Relaxed structures: La4Bi3Te

The Te and Bi atoms of La4Bi3Te were arranged in different patterns on the sites that they share. All patterns used one cell of 16 atoms with 8 of these sites, and the atoms and the lattice relaxed.

La4Bi3Te (Fmmm), relaxed in r2SCAN:
{"group": "Fmmm", "cell": {"a": 9.357, "b": 9.363, "c": 13.236}, "sites": [["Bi", "4a", 0, 0, 0], ["Bi", "8f", 0.25, 0.25, 0.25], ["La", "8e", 0.25, 0.25, 0], ["La", "8i", 0, 0, 0.2484], ["Te", "4b", 0, 0, 0.5]]}

La4Bi3Te (Fmmm), relaxed in PBEsol:
{"group": "Fmmm", "cell": {"a": 9.211, "b": 9.22, "c": 13.031}, "sites": [["Bi", "4a", 0, 0, 0], ["Bi", "8f", 0.25, 0.25, 0.25], ["La", "8e", 0.25, 0.25, 0], ["La", "8i", 0, 0, 0.2496], ["Te", "4b", 0, 0, 0.5]]}

La4Bi3Te (Pmmm), relaxed in r2SCAN:
{"group": "Pmmm", "cell": {"a": 4.682, "b": 6.616, "c": 9.363}, "sites": [["Bi", "1c", 0, 0, 0.5], ["Bi", "2t", 0.5, 0.5, 0.2481], ["La", "1e", 0, 0.5, 0], ["La", "1g", 0, 0.5, 0.5], ["La", "2s", 0.5, 0, 0.2533], ["Te", "1a", 0, 0, 0]]}

La4Bi3Te (Pmmm), relaxed in PBEsol:
{"group": "Pmmm", "cell": {"a": 4.61, "b": 6.514, "c": 9.217}, "sites": [["Bi", "1c", 0, 0, 0.5], ["Bi", "2t", 0.5, 0.5, 0.2485], ["La", "1e", 0, 0.5, 0], ["La", "1g", 0, 0.5, 0.5], ["La", "2s", 0.5, 0, 0.2515], ["Te", "1a", 0, 0, 0]]}

La4Bi3Te (P2/c), relaxed in PBEsol:
{"group": "P2/c", "cell": {"a": 7.975, "b": 9.223, "c": 7.986, "beta": 109.51}, "sites": [["Bi", "2e", 0, 0.1258, 0.75], ["Bi", "2e", 0, 0.3756, 0.25], ["Bi", "2f", 0.5, 0.1259, 0.25], ["La", "4g", 0.2488, 0.3744, 0.9999], ["La", "4g", 0.2493, 0.1242, 0.4996], ["Te", "2f", 0.5, 0.3754, 0.75]]}

La4Bi3Te (Cmmm), relaxed in r2SCAN:
{"group": "Cmmm", "cell": {"a": 9.355, "b": 13.235, "c": 4.686}, "sites": [["Bi", "2a", 0, 0, 0], ["Bi", "4f", 0.25, 0.25, 0.5], ["La", "4h", 0.2472, 0, 0.5], ["La", "4i", 0, 0.2488, 0], ["Te", "2b", 0, 0.5, 0]]}

La4Bi3Te (Cmmm), relaxed in PBEsol:
{"group": "Cmmm", "cell": {"a": 9.205, "b": 13.031, "c": 4.616}, "sites": [["Bi", "2a", 0, 0, 0], ["Bi", "4f", 0.25, 0.25, 0.5], ["La", "4h", 0.2487, 0, 0.5], ["La", "4i", 0, 0.2495, 0], ["Te", "2b", 0, 0.5, 0]]}
